Relaxed structures: MgP4

In MgP4, one P atom in 32 (4-fold site) was replaced by Sn or Sb. All runs used one cell of 40 atoms, in which the atoms and the lattice relaxed.

Sn substituting for P (4-fold site) in MgP4 (P21/c), 1 in 32, spin-polarized, relaxed in HSE06:
40
Lattice="4.0957 -5.1008 7.4933 -4.0713 -5.1321 -7.5277 10.4258 -0.0248 0.0264" pbc="T T T"
P -0.42 -4.129 -5.686
P 4.766 -4.061 -5.629
P -1.382 -5.692 -4.515
P 3.845 -5.693 -4.505
Mg 0.583 -7.66 -3.76
Mg 5.528 -2.553 -3.586
P 2.533 -4.622 -3.009
P 7.707 -4.593 -3.05
P 4.216 -8.78 -1.981
P 9.323 -3.587 -1.978
P 6.825 -6.204 -1.861
P 9.433 -8.709 -1.841
P 1.627 -6.221 -1.845
P 4.121 -3.697 -1.828
P 3.29 -7.201 -0.79
P 8.476 -7.094 -0.736
P 3.238 -2.029 -0.729
P 8.442 -2.02 -0.743
Mg 10.31 -5.038 -0.155
Mg 5.226 -5.153 0.023
Mg 0.038 -0.017 -0.013
P 2.059 -8.418 0.59
P 7.225 -8.227 0.744
P 1.971 -3.129 0.763
P 7.173 -3.115 0.766
P 8.825 -4.066 1.832
P 6.269 -6.637 1.885
Sn 11.373 -6.624 1.942
P 3.666 -3.997 1.865
P 1.059 -1.504 1.896
P 6.279 -1.492 1.917
P 7.876 -5.663 2.991
P 2.891 -5.573 3.144
Mg 4.685 -7.683 3.71
Mg 9.904 -2.592 3.748
P 6.61 -4.573 4.491
P 11.923 -4.528 4.55
P 5.711 -6.22 5.624
P 10.934 -6.14 5.654
Mg 9.341 -5.113 7.499

Sn substituting for P (4-fold site) in MgP4 (P21/c), 1 in 32, spin-polarized, relaxed in PBEsol:
40
Lattice="4.0447 -5.0648 7.4776 -4.0226 -5.0938 -7.5094 10.3345 -0.0224 0.0066" pbc="T T T"
P -0.401 -4.093 -5.683
P 4.763 -4.03 -5.639
P -1.356 -5.66 -4.503
P 3.843 -5.663 -4.499
Mg 0.581 -7.604 -3.755
Mg 0.603 -2.581 -3.78
Mg 5.507 -2.553 -3.582
P 7.616 -4.546 -3.07
P 2.504 -4.575 -3.018
P 4.193 -8.714 -1.991
P 9.251 -3.552 -2.008
P -0.961 -8.612 -1.863
P 6.748 -6.16 -1.863
P 1.597 -6.172 -1.84
P 4.102 -3.674 -1.825
P 3.273 -7.134 -0.784
P 8.421 -7.018 -0.736
P 3.224 -1.995 -0.725
P 8.379 -1.993 -0.749
Mg 10.249 -4.975 -0.176
Mg 5.177 -5.125 0.019
Mg 0.022 -0.029 -0.019
P 2.015 -8.358 0.579
P 7.151 -8.182 0.722
P 1.93 -3.118 0.746
P 7.092 -3.107 0.749
P 3.642 -3.968 1.847
P 8.768 -4.044 1.808
P 6.193 -6.598 1.878
Sn 11.247 -6.561 1.936
P 6.204 -1.478 1.91
P 11.355 -1.517 1.898
P 7.816 -5.638 2.982
P 2.886 -5.541 3.153
Mg 9.812 -2.579 3.725
P 6.521 -4.526 4.462
P 11.799 -4.477 4.516
P 5.628 -6.176 5.607
P 10.808 -6.087 5.633
Mg 9.241 -5.072 7.471

Sn substituting for P (4-fold site) in MgP4 (P21/c), 1 in 32, spin-polarized, relaxed in r2SCAN:
40
Lattice="4.079 -5.116 7.5001 -4.0551 -5.1461 -7.5334 10.4355 -0.0242 -0.0017" pbc="T T T"
P -0.403 -4.148 -5.695
P 4.788 -4.083 -5.655
P -1.37 -5.71 -4.523
P 3.861 -5.712 -4.525
Mg 0.593 -7.683 -3.77
Mg 5.552 -2.565 -3.61
P 7.723 -4.603 -3.075
P 2.542 -4.631 -3.021
P 4.229 -8.793 -1.995
P 9.343 -3.588 -2.005
P 9.449 -8.723 -1.869
P 1.629 -6.227 -1.854
P 6.833 -6.211 -1.883
P 4.136 -3.697 -1.843
P 3.294 -7.218 -0.797
P 8.486 -7.111 -0.759
P 8.454 -2.023 -0.768
P 3.245 -2.031 -0.74
Mg 10.329 -5.047 -0.179
Mg 5.23 -5.167 0.01
Mg 0.038 -0.017 -0.013
P 2.059 -8.442 0.587
P 7.228 -8.253 0.727
P 7.178 -3.127 0.749
P 1.969 -3.139 0.756
P 8.833 -4.088 1.815
P 6.265 -6.666 1.873
Sn 11.363 -6.655 1.915
P 3.664 -4.022 1.861
P 1.051 -1.518 1.896
P 6.276 -1.507 1.903
P 7.876 -5.683 2.978
P 2.88 -5.593 3.141
Mg 4.677 -7.703 3.707
Mg 9.902 -2.598 3.731
P 6.604 -4.582 4.482
P 11.921 -4.539 4.529
P 5.698 -6.227 5.621
P 10.926 -6.149 5.639
Mg 9.329 -5.127 7.491

Sb substituting for P (4-fold site) in MgP4 (P21/c), 1 in 32, relaxed in HSE06:
40
Lattice="4.0677 -5.1099 7.5022 -4.0632 -5.1322 -7.5197 10.4054 -0.0045 0.0124" pbc="T T T"
P -0.433 -4.108 -5.673
P 4.741 -4.07 -5.64
P -1.396 -5.677 -4.503
P 3.822 -5.691 -4.512
Mg 0.577 -7.665 -3.754
Mg 5.662 -2.635 -3.598
P 2.526 -4.602 -3.024
P 7.69 -4.58 -3.019
P 4.184 -8.769 -1.956
P 9.319 -3.572 -1.964
P 9.397 -8.714 -1.859
P 1.614 -6.202 -1.87
P 6.809 -6.2 -1.853
P 4.119 -3.678 -1.848
P 3.257 -7.178 -0.785
P 8.452 -7.105 -0.732
P 3.245 -2.012 -0.738
P 8.426 -2.005 -0.737
Mg -0.035 -4.998 -0.143
Mg 5.234 -10.234 -0.013
Mg 5.208 -5.141 0.018
Mg 0.003 -0.033 -0.011
P 2.023 -8.402 0.612
P 7.181 -8.228 0.747
P 1.972 -3.104 0.759
P 7.145 -3.106 0.759
P 8.789 -4.054 1.836
P 6.245 -6.628 1.895
Sb 11.31 -6.621 1.914
P 3.642 -3.996 1.863
P 1.043 -1.499 1.905
P 6.243 -1.49 1.911
P 7.865 -5.666 3
P 2.809 -5.578 3.098
Mg 4.655 -7.677 3.723
Mg 9.851 -2.572 3.746
P 6.585 -4.566 4.488
P 11.85 -4.53 4.55
P 5.686 -6.202 5.632
P 10.883 -6.138 5.676
